Relaxed structures: Ga2AsPSe6Te2

In Ga2AsPSe6Te2, every Ga atom was replaced by Al, Sc or In. Each began in the structure of Ga2AsPSe6Te2, and the atoms and the lattice relaxed within its symmetry.

Al2AsPSe6Te2 (P1), held on the lattice of Ga2AsPSe6Te2, relaxed in PBEsol:
12
Lattice="2.6927 -2.7345 5.1157 -2.815 3.0999 5.1973 -5.3143 -5.7424 0.0573" pbc="T T T"
As -5.243 -2.723 2.664
Se -1.206 -1.414 3.885
Se -4.183 -4.341 4.127
Al -2.733 -2.779 5.235
Te -4.265 -6.643 6.125
Te -4.308 -0.844 6.2
Se -1.172 -3.911 6.627
Se -6.732 -3.941 6.711
P -2.734 0.36 7.755
Se -1.598 -1.125 8.997
Se -3.918 -4.028 9.132
Al -0.156 0.314 10.275
